Relaxed structures: ZnGeCl6

One point defect at a time was put into a sheet of ZnGeCl6: Zn vacancy; Ge-on-Zn antisite. The perfect cell has 32 atoms. Its lattice was held, and the atoms relaxed.

A sheet of ZnGeCl6, relaxed in PBE (GPAW):
32
Lattice="12.3445 0 0 -6.1722 10.6906 0 0 0 15.774" pbc="T T F"
Cl -1.028 1.97 6.524
Cl 5.144 1.97 6.524
Cl 1.894 3.47 6.524
Cl 8.066 3.47 6.524
Cl -0.866 5.25 6.524
Cl 5.306 5.25 6.524
Cl -4.114 7.315 6.524
Cl 2.058 7.315 6.524
Cl -1.192 8.815 6.524
Cl 4.98 8.815 6.524
Cl -3.952 10.596 6.524
Cl 2.22 10.596 6.524
Zn 3.086 1.782 7.887
Zn 9.258 1.782 7.887
Ge 0 3.564 7.887
Ge 6.172 3.564 7.887
Zn 0 7.127 7.887
Zn 6.172 7.127 7.887
Ge -3.086 8.909 7.887
Ge 3.086 8.909 7.887
Cl 1.028 1.97 9.25
Cl 7.2 1.97 9.25
Cl -1.894 3.47 9.25
Cl 4.278 3.47 9.25
Cl 0.866 5.25 9.25
Cl 7.038 5.25 9.25
Cl -2.058 7.315 9.25
Cl 4.114 7.315 9.25
Cl -4.98 8.815 9.25
Cl 1.192 8.815 9.25
Cl -2.22 10.596 9.25
Cl 3.952 10.596 9.25

A neutral Zn vacancy in a sheet of ZnGeCl6, 32-atom cell, spin-polarized, relaxed in PBE (GPAW):
31
Lattice="12.3445 0 0 -6.1722 10.6906 0 0 0 15.774" pbc="T T F"
Cl -1.076 1.97 6.531
Cl 5.198 2.028 6.534
Cl 1.817 3.488 6.534
Cl 8.076 3.497 6.516
Cl -0.895 5.246 6.516
Cl 5.33 5.293 6.531
Cl -4.096 7.293 6.516
Cl 2.073 7.309 6.522
Cl -1.168 8.774 6.531
Cl 4.978 8.831 6.522
Cl -3.929 10.52 6.534
Cl 2.207 10.586 6.522
Zn 9.258 1.766 7.887
Ge 0.008 3.559 7.887
Ge 6.164 3.559 7.887
Zn 0.014 7.135 7.887
Zn 6.158 7.135 7.887
Ge -3.086 8.918 7.887
Ge 3.086 8.909 7.887
Cl 0.974 2.028 9.24
Cl 7.249 1.97 9.243
Cl 4.355 3.488 9.24
Cl 0.842 5.293 9.243
Cl -5.005 8.774 9.243
Cl -2.244 10.52 9.24
Cl -1.904 3.497 9.258
Cl 7.067 5.246 9.258
Cl -2.077 7.293 9.258
Cl 4.099 7.309 9.252
Cl 1.194 8.831 9.252
Cl 3.965 10.586 9.252

A neutral Ge-on-Zn antisite in a sheet of ZnGeCl6, 32-atom cell, relaxed in PBE (GPAW):
32
Lattice="12.3445 0 0 -6.1722 10.6906 0 0 0 15.774" pbc="T T F"
Cl -1.063 1.984 6.524
Cl 5.309 2.019 6.473
Cl 8.139 3.526 6.528
Cl 1.769 3.588 6.473
Cl -0.951 5.286 6.528
Cl 5.336 5.273 6.524
Cl -4.102 7.224 6.528
Cl 2.064 7.312 6.524
Cl -1.187 8.778 6.524
Cl 4.98 8.823 6.524
Cl -3.992 10.428 6.473
Cl 2.214 10.592 6.524
Ge 3.086 1.782 7.887
Zn 9.258 1.771 7.887
Ge -0.085 3.613 7.887
Ge 6.257 3.613 7.887
Zn 0.009 7.132 7.887
Zn 6.163 7.132 7.887
Ge -3.086 8.811 7.887
Ge 3.086 8.909 7.887
Cl 7.235 1.984 9.25
Cl -1.967 3.526 9.246
Cl 0.836 5.273 9.25
Cl 7.123 5.286 9.246
Cl -2.07 7.224 9.246
Cl 4.108 7.312 9.25
Cl -4.985 8.778 9.25
Cl 1.192 8.823 9.25
Cl 3.958 10.592 9.25
Cl 0.863 2.019 9.301
Cl 4.404 3.588 9.301
Cl -2.18 10.428 9.301
